Computed properties of Ta5NbN10 (Amm2)

Ta5NbN10 was modelled from Ta3N5 (Cmcm) by replacing 16.7% of the Ta by Nb in an ordered pattern.

The DFT code relaxed the cell in r2SCAN, with the DFT code's soft PAW datasets, plane waves to 500 eV, Gaussian smearing of 0.02 eV. A copy was also relaxed with the hybrid HSE06 and PBEsol.

Computing times, on virtual CPUs of a shared AMD EPYC server
Method | k-points | One run
r2SCAN | 7×7×2 | 91 s on 1 CPU
PBEsol | 7×7×2 | 61 s on 1 CPU
HSE06 | 5×5×2 | 89 s on 2 CPUs
One run is the wall time to compute the 16-atom cell from scratch, at fixed geometry with those k-points, plus any analysis of its bands, orbitals and charges, which differs between methods. Semilocal runs correct the energies, forces and stresses of HSE06 for a coarse k-mesh, and a single run's time leaves them out.

A static permittivity above about 25 can be sensitive to the pseudopotential for Ta. Programs then differ by 10 to 40%, and two that agree can share an error. The HSE06 k-mesh is coarse, which can put its gap about 0.05 eV off.

The crystal is orthorhombic (Amm2). Its primitive cell in extended XYZ format, in Å:
16
Lattice="1.9357 -5.133 0 1.9357 5.133 0 0 0 10.2986" pbc="T T T"
N 1.936 2.727 2.575
N 1.936 -2.703 7.724
N 1.936 -4.652 1.223
N 1.936 4.648 9.074
N 1.936 4.648 6.374
N 1.936 -4.652 3.926
N 1.936 -1.974 0.751
N 1.936 1.969 9.537
N 1.936 1.969 5.911
N 1.936 -1.974 4.398
Nb 1.936 -3.108 2.575
Ta 1.936 3.111 7.724
Ta 1.936 -3.767 5.766
Ta 1.936 3.762 4.533
Ta 1.936 3.762 0.617
Ta 1.936 -3.767 9.682

Property | r2SCAN | HSE06 | PBEsol
Band gap (eV) | 1.46 | 2.17 | 1.07
Formation energy (eV/atom) | −1.237 | −1.114 | −1.114
Volume per atom (Å³) | 12.79 | 12.70 | 12.67
Mean static permittivity | 46.6 | n/a | n/a
Bulk modulus (GPa) | n/a | n/a | 253

In r2SCAN the gap is indirect; the valence edge is mainly N p.

At 0 K, r2SCAN finds no imaginary vibration at the zone centre.